Relaxed structures: NbWAlC

One point defect at a time was put into NbWAlC: Al vacancy (next to 6 Al and 6 Nb); W vacancy; Nb-on-W antisite. The perfect cell has 32 atoms. Its lattice was held, and the atoms relaxed.

NbWAlC (P-6m2), relaxed in r2SCAN (VASP):
{"group": "P-6m2", "cell": {"a": 3.055, "c": 13.686}, "sites": [["Al", "1d", "1/3", "2/3", 0.5], ["Al", "1e", "2/3", "1/3", 0], ["C", "2g", 0, 0, 0.242], ["Nb", "2i", "2/3", "1/3", 0.3358], ["W", "2h", "1/3", "2/3", 0.1561]]}

A neutral Al vacancy (next to 6 Al and 6 Nb) in NbWAlC (P-6m2), 32-atom cell, relaxed in r2SCAN (VASP):
{"group": "P-6m2", "cell": {"a": 6.11, "c": 13.686}, "sites": [["Al", "1e", "2/3", "1/3", 0], ["Al", "3j", 0.1675, 0.335, 0], ["Al", "3k", 0.0064, 0.5032, 0.5], ["C", "2h", "1/3", "2/3", 0.2479], ["C", "6n", 0.3341, 0.167, 0.2435], ["Nb", "2i", "2/3", "1/3", 0.3371], ["Nb", "6n", 0.1649, 0.3298, 0.3369], ["W", "2g", 0, 0, 0.1578], ["W", "6n", 0.0027, 0.5013, 0.1595]]}

A neutral Al vacancy (next to 6 Al and 6 Nb) in NbWAlC (P-6m2), 32-atom cell, relaxed in PBE (VASP):
{"group": "P-6m2", "cell": {"a": 6.141, "c": 13.713}, "sites": [["Al", "1e", "2/3", "1/3", 0], ["Al", "3j", 0.1672, 0.3344, 0], ["Al", "3k", 0.0051, 0.5025, 0.5], ["C", "2h", "1/3", "2/3", 0.2481], ["C", "6n", 0.3339, 0.1669, 0.2442], ["Nb", "2i", "2/3", "1/3", 0.3366], ["Nb", "6n", 0.1654, 0.3308, 0.3365], ["W", "2g", 0, 0, 0.1589], ["W", "6n", 0.002, 0.501, 0.16]]}

A neutral W vacancy in NbWAlC (P-6m2), 32-atom cell, relaxed in r2SCAN (VASP):
{"group": "P3m1", "cell": {"a": 6.11, "c": 13.686}, "sites": [["Al", "1a", 0, 0, 0.5006], ["Al", "1c", "2/3", "1/3", 0.998], ["Al", "3d", 0.0046, 0.5023, 0.5009], ["Al", "3d", 0.1629, 0.3258, 0.9976], ["C", "1b", "1/3", "2/3", 0.2417], ["C", "1b", "1/3", "2/3", 0.7608], ["C", "3d", 0.3295, 0.1648, 0.761], ["C", "3d", 0.3329, 0.1664, 0.2421], ["Nb", "1c", "2/3", "1/3", 0.3366], ["Nb", "1c", "2/3", "1/3", 0.6593], ["Nb", "3d", 0.1649, 0.3299, 0.668], ["Nb", "3d", 0.1667, 0.3334, 0.3352], ["W", "1a", 0, 0, 0.1544], ["W", "3d", 0.5008, 0.0015, 0.1572], ["W", "3d", 0.5061, 0.0122, 0.8398]]}

A neutral W vacancy in NbWAlC (P-6m2), 32-atom cell, relaxed in PBE (VASP):
{"group": "P3m1", "cell": {"a": 6.141, "c": 13.713}, "sites": [["Al", "1a", 0, 0, 0.5007], ["Al", "1c", "2/3", "1/3", 0.9979], ["Al", "3d", 0.004, 0.502, 0.501], ["Al", "3d", 0.1629, 0.3258, 0.9971], ["C", "1b", "1/3", "2/3", 0.2422], ["C", "1b", "1/3", "2/3", 0.7602], ["C", "3d", 0.3276, 0.1638, 0.7609], ["C", "3d", 0.3328, 0.1664, 0.2425], ["Nb", "1c", "2/3", "1/3", 0.3359], ["Nb", "1c", "2/3", "1/3", 0.6601], ["Nb", "3d", 0.1649, 0.3298, 0.6683], ["Nb", "3d", 0.1667, 0.3335, 0.3347], ["W", "1a", 0, 0, 0.1552], ["W", "3d", 0.5007, 0.0014, 0.158], ["W", "3d", 0.506, 0.0119, 0.8391]]}

A neutral Nb-on-W antisite in NbWAlC (P-6m2), 32-atom cell, relaxed in r2SCAN (VASP):
{"group": "P3m1", "cell": {"a": 6.11, "c": 13.686}, "sites": [["Al", "1a", 0, 0, 0.4998], ["Al", "1c", "2/3", "1/3", 0.0003], ["Al", "3d", 0.0005, 0.5002, 0.4995], ["Al", "3d", 0.1721, 0.3442, 0.002], ["C", "1b", "1/3", "2/3", 0.2432], ["C", "1b", "1/3", "2/3", 0.7572], ["C", "3d", 0.3312, 0.1656, 0.2424], ["C", "3d", 0.3347, 0.1674, 0.7561], ["Nb", "1a", 0, 0, 0.8468], ["Nb", "1c", "2/3", "1/3", 0.3363], ["Nb", "1c", "2/3", "1/3", 0.6628], ["Nb", "3d", 0.1665, 0.3329, 0.6633], ["Nb", "3d", 0.1665, 0.333, 0.3363], ["W", "1a", 0, 0, 0.1535], ["W", "3d", 0.0002, 0.5001, 0.1579], ["W", "3d", 0.5004, 0.0008, 0.8428]]}

A neutral Nb-on-W antisite in NbWAlC (P-6m2), 32-atom cell, relaxed in PBE (VASP):
{"group": "P3m1", "cell": {"a": 6.141, "c": 13.713}, "sites": [["Al", "1a", 0, 0, 0.4998], ["Al", "1c", "2/3", "1/3", 0.0003], ["Al", "3d", 0.0004, 0.5002, 0.4995], ["Al", "3d", 0.1716, 0.3432, 0.0018], ["C", "1b", "1/3", "2/3", 0.2437], ["C", "1b", "1/3", "2/3", 0.7565], ["C", "3d", 0.3314, 0.1657, 0.2429], ["C", "3d", 0.3346, 0.1673, 0.7557], ["Nb", "1a", 0, 0, 0.8458], ["Nb", "1c", "2/3", "1/3", 0.3358], ["Nb", "1c", "2/3", "1/3", 0.6633], ["Nb", "3d", 0.1664, 0.3328, 0.6637], ["Nb", "3d", 0.1665, 0.333, 0.3359], ["W", "1a", 0, 0, 0.1548], ["W", "3d", 0.0003, 0.5001, 0.1586], ["W", "3d", 0.5002, 0.0005, 0.8419]]}
